Hf3S4Te2 (P-3m1)

The starting structure is that of HfS2 (P-3m1), with 1/3 of the S replaced by Te in one ordered arrangement.

How was it computed?
rVV10: plane-wave DFT (our DFT code), gave the structure
r2SCAN+rVV10: meta-GGA DFT (our DFT code), relaxed for itself
LDA: plane-wave DFT (VASP), relaxed for itself

Computing times, on virtual CPUs of a shared AMD EPYC server
Method | k-points | One run
rVV10 (our DFT code) | 10×10×2 | 35 s on 1 CPU
LDA (VASP) | 10×10×2 | not given
r2SCAN+rVV10 (our DFT code) | 10×10×2 | 32 s on 1 CPU
HSE06 (our DFT code) | 10×10×2 | 52 s on 8 CPUs
One run is the wall time to compute the 9-atom cell from scratch, at fixed geometry with those k-points, plus any analysis of its bands, orbitals and charges, which differs between methods.

The formation energy's elemental references include the S8 molecule. The density of states is a broadened average over interpolated bands, and can be 20% or more from the value at the Fermi level itself. The geometry comes from the rVV10 functional, which tends to make lattice constants too large, by up to about 3%.

Where are the atoms?
The crystal is trigonal (P-3m1). Its primitive cell in POSCAR format:
Hf3S4Te2
1.0
3.7689 0 0
-1.8845 3.264 0
0 0 18.6308
S Te Hf
4 2 3
Direct
0.6667 0.3333 0.0793
0.3333 0.6667 0.9207
0.6667 0.3333 0.424
0.3333 0.6667 0.576
0.3333 0.6667 0.2549
0.6667 0.3333 0.7451
0 0 0.8492
0 0 0.1508
0 0 0.5

What does the calculation predict?
Property | rVV10 | r2SCAN+rVV10 | LDA
Formation energy (eV/atom) | −1.366 | −1.558 | −1.396
Volume per atom (Å³) | 25.47 | 25.04 | 22.97
Bulk modulus (GPa) | 34 | 33 | n/a
Density of states at E_F (states/eV per atom) | 0.26 | 0.19 | 0.27
Shear modulus (GPa) | 21 | 22 | n/a
Highest phonon at Γ (cm⁻¹) | 297 | 311 | n/a

It has no band gap in rVV10, and the states at the Fermi level are mainly Hf d.

What is known of its stability?
At 0 K, rVV10 finds no imaginary vibration at the zone centre.